Crystal record: Cd2Si2PAs3 (Cm)

This crystal was built from Cd2Si2PAs3 (C2) by rearranging the Si and Cd atoms into a pattern of space group P1.

We optimised the atoms and lattice with plane-wave r2SCAN in VASP, keeping the symmetry. For comparison we relaxed it with PBEsol (VASP) and the machine-learned potential PET-OMat-S.

Computing times, on virtual CPUs of a shared Intel Xeon server
Method | k-points | One run
r2SCAN (VASP) | 5×5×4 | not given
r2SCAN (GPAW) | 5×5×4 | 9.5 min on 8 CPUs
PBEsol (VASP) | 5×5×4 | not given
LAK (VASP) | 5×5×4 | not given
HSE06 (VASP) | 6×6×4 | not given
PET-OMat-S | n/a | under 1 s on 1 CPU
One run is the wall time to compute the 16-atom cell from scratch, at fixed geometry with those k-points, plus any analysis of its bands, orbitals and charges, which differs between methods. HSE06 (VASP) takes its exact exchange from every second k-point along each axis.

The formation energy's elemental references include orthorhombic P. The density of states is a broadened average over interpolated bands, and can be 20% or more from the value at the Fermi level itself.

The crystal is monoclinic (Cm). Its primitive cell in extended XYZ format, in Å:
16
Lattice="6.3817 -2.844 0.2071 3.6993 2.833 5.2102 -2.735 -5.81 5.1263" pbc="T T T"
Si 4.294 -5.768 7.368
Si 3.285 0.09 3.318
Si -0.712 -5.835 4.596
Si 4.584 -2.789 0.841
Cd 0.486 -2.746 1.908
Cd 6.74 -2.881 8.542
Cd 5.565 -2.833 4.544
Cd 1.665 -3.015 5.973
P 2.429 -4.464 8.027
P 4.862 -4.136 2.517
As 3.752 -7.255 5.461
As 3.517 -1.344 5.07
As 2.704 -1.305 1.372
As 5.941 -4.401 6.605
As 7.746 -1.313 4.079
As 0.895 -4.384 3.906

Property | r2SCAN | PBEsol | PET-OMat-S
Formation energy (eV/atom) | −0.122 | −0.033 | −0.054
Volume per atom (Å³) | 23.59 | 23.31 | 24.40
Bulk modulus (GPa) | n/a | n/a | 56
Density of states within 0.4 eV of E_F (states/eV per atom) | 0.10 | 0.13 | n/a

It has no band gap in r2SCAN. It has none in HSE06 either.

At 0 K, PET-OMat-S finds no imaginary vibration at the zone centre. In r2SCAN another ordering, of space group P1, lies 98 meV/atom lower.